Relaxed structures: Li5TlIn

In Li5TlIn, one Tl atom in 4 was replaced by Cd or Sn. All runs used one cell of 28 atoms, in which the atoms and the lattice relaxed.

Li5TlIn (R3m), relaxed in PBE (SIESTA):
{"group": "R3m", "cell": {"a": 4.721, "c": 20.477}, "sites": [["In", "3a", 0, 0, 0.9264], ["Li", "3a", 0, 0, 0.2128], ["Li", "3a", 0, 0, 0.353], ["Li", "3a", 0, 0, 0.5011], ["Li", "3a", 0, 0, 0.645], ["Li", "3a", 0, 0, 0.7872], ["Tl", "3a", 0, 0, 0.0744]]}

Cd substituting for Tl in Li5TlIn (R3m), 1 in 4, relaxed in LDA (GPAW):
{"group": "R3m", "cell": {"a": 9.119, "c": 19.724}, "sites": [["Cd", "3a", 0, 0, 0.9287], ["In", "3a", 0, 0, 0.0713], ["In", "9b", 0.0005, 0.5002, 0.0729], ["Li", "3a", 0, 0, 0.2129], ["Li", "3a", 0, 0, 0.3542], ["Li", "3a", 0, 0, 0.4985], ["Li", "3a", 0, 0, 0.6476], ["Li", "3a", 0, 0, 0.7884], ["Li", "9b", 0.0013, 0.5007, 0.7882], ["Li", "9b", 0.0021, 0.5011, 0.3531], ["Li", "9b", 0.1673, 0.3347, 0.5452], ["Li", "9b", 0.1673, 0.3347, 0.9814], ["Li", "9b", 0.1676, 0.3351, 0.8321], ["Tl", "9b", 0.1673, 0.3347, 0.2598]]}

Cd substituting for Tl in Li5TlIn (R3m), 1 in 4, relaxed in PBE (SIESTA):
{"group": "R3m", "cell": {"a": 9.432, "c": 20.399}, "sites": [["Cd", "3a", 0, 0, 0.9269], ["In", "3a", 0, 0, 0.072], ["In", "9b", 0.0005, 0.5002, 0.0739], ["Li", "3a", 0, 0, 0.213], ["Li", "3a", 0, 0, 0.3554], ["Li", "3a", 0, 0, 0.4981], ["Li", "3a", 0, 0, 0.6474], ["Li", "3a", 0, 0, 0.7876], ["Li", "9b", 0.0005, 0.5003, 0.647], ["Li", "9b", 0.0007, 0.5003, 0.3548], ["Li", "9b", 0.0009, 0.5005, 0.4991], ["Li", "9b", 0.002, 0.501, 0.7867], ["Li", "9b", 0.1676, 0.3352, 0.5464], ["Tl", "9b", 0.1672, 0.3344, 0.2587]]}

Sn substituting for Tl in Li5TlIn (R3m), 1 in 4, relaxed in LDA (GPAW):
{"group": "R3m", "cell": {"a": 9.112, "c": 19.758}, "sites": [["In", "3a", 0, 0, 0.0737], ["In", "9b", 0.1673, 0.3347, 0.4054], ["Li", "3a", 0, 0, 0.2115], ["Li", "3a", 0, 0, 0.3525], ["Li", "3a", 0, 0, 0.5008], ["Li", "3a", 0, 0, 0.6485], ["Li", "3a", 0, 0, 0.7898], ["Li", "9b", 0.0004, 0.5002, 0.6469], ["Li", "9b", 0.0018, 0.5009, 0.4996], ["Li", "9b", 0.1674, 0.3349, 0.1225], ["Li", "9b", 0.1677, 0.3353, 0.5453], ["Li", "9b", 0.1683, 0.3366, 0.6851], ["Sn", "3a", 0, 0, 0.929], ["Tl", "9b", 0.1667, 0.3334, 0.2599]]}

Sn substituting for Tl in Li5TlIn (R3m), 1 in 4, relaxed in PBE (SIESTA):
{"group": "R3m", "cell": {"a": 9.428, "c": 20.427}, "sites": [["In", "3a", 0, 0, 0.0746], ["In", "9b", 0.1674, 0.3349, 0.4064], ["Li", "3a", 0, 0, 0.2125], ["Li", "3a", 0, 0, 0.3543], ["Li", "3a", 0, 0, 0.5008], ["Li", "3a", 0, 0, 0.6484], ["Li", "3a", 0, 0, 0.7893], ["Li", "9b", 0.0011, 0.5006, 0.6457], ["Li", "9b", 0.0021, 0.501, 0.499], ["Li", "9b", 0.1674, 0.3348, 0.1208], ["Li", "9b", 0.1686, 0.3371, 0.6868], ["Li", "9b", 0.1688, 0.3375, 0.5464], ["Sn", "3a", 0, 0, 0.9286], ["Tl", "9b", 0.1669, 0.3338, 0.2587]]}
